Relaxed structures: Pd3CuSn4

Films of Pd3CuSn4 with (10-10) faces were cut to different thicknesses. Each has the bulk's composition, and bare surfaces. The in-plane lattice was held at the bulk's, and all atoms relaxed.

Pd3CuSn4 (P-3m1), relaxed in PBE:
{"group": "P-3m1", "cell": {"a": 4.1, "c": 11.168}, "sites": [["Cu", "1b", 0, 0, 0.5], ["Pd", "1a", 0, 0, 0], ["Pd", "2c", 0, 0, 0.2554], ["Sn", "2d", "1/3", "2/3", 0.1283], ["Sn", "2d", "1/3", "2/3", 0.618]]}

Pd3CuSn4 (P-3m1), relaxed in r2SCAN+D3(BJ)-ATM:
{"group": "P-3m1", "cell": {"a": 4.037, "c": 11.038}, "sites": [["Cu", "1b", 0, 0, 0.5], ["Pd", "1a", 0, 0, 0], ["Pd", "2c", 0, 0, 0.2558], ["Sn", "2d", "1/3", "2/3", 0.1289], ["Sn", "2d", "1/3", "2/3", 0.6168]]}

The (10-10) surface of Pd3CuSn4 (P-3m1), 3.6 Å film, relaxed in PBE:
8
Lattice="4.1002 0 0 0 11.1686 0 0 0 15.3754" pbc="T T F"
Sn 0 6.713 6.474
Sn 0 1.564 7.21
Pd 2.05 8.162 7.537
Pd 2.05 0 7.688
Cu 2.05 5.584 7.688
Pd 2.05 3.006 7.838
Sn 0 9.604 8.165
Sn 0 4.455 8.902

The (10-10) surface of Pd3CuSn4 (P-3m1), 3.6 Å film, relaxed in r2SCAN+D3(BJ)-ATM:
8
Lattice="4.0375 0 0 0 11.0367 0 0 0 15.3754" pbc="T T F"
Sn 0 6.618 6.489
Sn 0 1.55 7.207
Pd 2.019 8.061 7.541
Pd 2.019 0 7.688
Cu 2.019 5.518 7.688
Pd 2.019 2.976 7.834
Sn 0 9.487 8.168
Sn 0 4.419 8.887

The (10-10) surface of Pd3CuSn4 (P-3m1), 7.1 Å film, relaxed in PBE:
16
Lattice="4.1002 0 0 0 11.1686 0 0 0 18.9385" pbc="T T F"
Sn 0 1.379 6.679
Sn 0 6.879 6.829
Pd 2.05 2.782 7.75
Pd 2.05 0.001 7.781
Cu 2.05 5.568 7.863
Pd 2.05 8.244 7.887
Sn 0 4.218 8.679
Sn 0 9.756 8.797
Sn 2.05 1.413 10.141
Sn 2.05 6.95 10.26
Pd 0 2.924 11.051
Cu 0 5.601 11.076
Pd 0 -0.001 11.157
Pd 0 8.386 11.189
Sn 2.05 4.29 12.109
Sn 2.05 9.79 12.26

The (10-10) surface of Pd3CuSn4 (P-3m1), 7.1 Å film, relaxed in r2SCAN+D3(BJ)-ATM:
16
Lattice="4.0375 0 0 0 11.0367 0 0 0 18.9385" pbc="T T F"
Sn 0 1.351 6.706
Sn 0 6.773 6.847
Pd 2.019 0.003 7.825
Pd 2.019 2.748 7.775
Cu 2.019 5.501 7.889
Pd 2.019 8.133 7.899
Sn 0 4.173 8.693
Sn 0 9.622 8.797
Sn 2.019 1.414 10.141
Sn 2.019 6.864 10.246
Pd 0 2.903 11.04
Cu 0 5.536 11.049
Pd 0 11.034 11.114
Pd 0 8.288 11.163
Sn 2.019 4.264 12.092
Sn 2.019 9.686 12.233

The (10-10) surface of Pd3CuSn4 (P-3m1), 10.7 Å film, relaxed in PBE:
24
Lattice="4.1002 0 0 0 11.1686 0 0 0 22.5016" pbc="T T F"
Sn 0 6.884 6.63
Sn 0 1.413 6.66
Pd 2.05 2.846 7.733
Cu 2.05 5.563 7.743
Pd 2.05 8.289 7.699
Pd 2.05 11.147 7.722
Sn 0 4.298 8.832
Sn 0 9.697 8.888
Sn 2.05 1.397 10.034
Sn 2.05 6.966 10.064
Pd 0 2.855 11.179
Pd 0 0 11.251
Cu 0 5.584 11.251
Pd 0 8.314 11.323
Sn 2.05 4.203 12.438
Sn 2.05 9.772 12.467
Sn 0 1.472 13.614
Sn 0 6.87 13.669
Pd 2.05 0.022 14.78
Pd 2.05 2.879 14.803
Cu 2.05 5.606 14.759
Pd 2.05 8.322 14.768
Sn 0 9.756 15.841
Sn 0 4.285 15.871

The (10-10) surface of Pd3CuSn4 (P-3m1), 10.7 Å film, relaxed in r2SCAN+D3(BJ)-ATM:
24
Lattice="4.0375 0 0 0 11.0367 0 0 0 22.5016" pbc="T T F"
Sn 0 1.401 6.703
Sn 0 6.787 6.68
Pd 2.019 8.187 7.747
Pd 2.019 2.816 7.782
Cu 2.019 5.504 7.797
Pd 2.019 11.017 7.771
Sn 0 4.261 8.865
Sn 0 9.579 8.922
Sn 2.019 1.384 10.047
Sn 2.019 6.876 10.08
Pd 0 2.825 11.179
Pd 0 0 11.251
Cu 0 5.518 11.251
Pd 0 8.212 11.322
Sn 2.019 4.161 12.422
Sn 2.019 9.653 12.454
Sn 0 1.458 13.579
Sn 0 6.776 13.637
Pd 2.019 0.019 14.73
Cu 2.019 5.532 14.705
Pd 2.019 8.221 14.72
Pd 2.019 2.849 14.754
Sn 0 4.249 15.822
Sn 0 9.636 15.799
